Relaxed structures: ZrTiO4

In ZrTiO4, every Ti atom was replaced by Si, Ge, Nb or Hf. Each began in the structure of ZrTiO4, and the atoms and the lattice relaxed within its symmetry.

ZrTiO4 (P-4m2), unstable to distortion according to a learned potential, relaxed in PBEsol (VASP):
{"group": "P-4m2", "cell": {"a": 3.483, "c": 5.146}, "sites": [["O", "2g", 0, 0.5, 0.3029], ["O", "2g", 0, 0.5, 0.8267], ["Ti", "1a", 0, 0, 0], ["Zr", "1c", 0.5, 0.5, 0.5]]}

ZrSiO4 (P-4m2), unstable to distortion according to a learned potential, relaxed in PBEsol (VASP):
{"group": "P-4m2", "cell": {"a": 3.324, "c": 5.437}, "sites": [["O", "2g", 0, 0.5, 0.3122], ["O", "2g", 0, 0.5, 0.8626], ["Si", "1a", 0, 0, 0], ["Zr", "1c", 0.5, 0.5, 0.5]]}

ZrGeO4 (P-4m2), unstable to distortion according to a learned potential, relaxed in PBEsol (VASP):
{"group": "P-4m2", "cell": {"a": 3.434, "c": 5.369}, "sites": [["Ge", "1a", 0, 0, 0], ["O", "2g", 0, 0.5, 0.3154], ["O", "2g", 0, 0.5, 0.8405], ["Zr", "1c", 0.5, 0.5, 0.5]]}

ZrHfO4 (P-4m2), relaxed in PBEsol (VASP):
{"group": "P-4m2", "cell": {"a": 3.569, "c": 5.154}, "sites": [["Hf", "1a", 0, 0, 0], ["O", "2g", 0, 0.5, 0.2955], ["O", "2g", 0, 0.5, 0.7998], ["Zr", "1c", 0.5, 0.5, 0.5]]}

ZrSiO4 (P-4m2), held on the lattice of ZrTiO4, relaxed in PBEsol (VASP):
{"group": "P-4m2", "cell": {"a": 3.483, "c": 5.146}, "sites": [["O", "2g", 0, 0.5, 0.3134], ["O", "2g", 0, 0.5, 0.8499], ["Si", "1a", 0, 0, 0], ["Zr", "1c", 0.5, 0.5, 0.5]]}
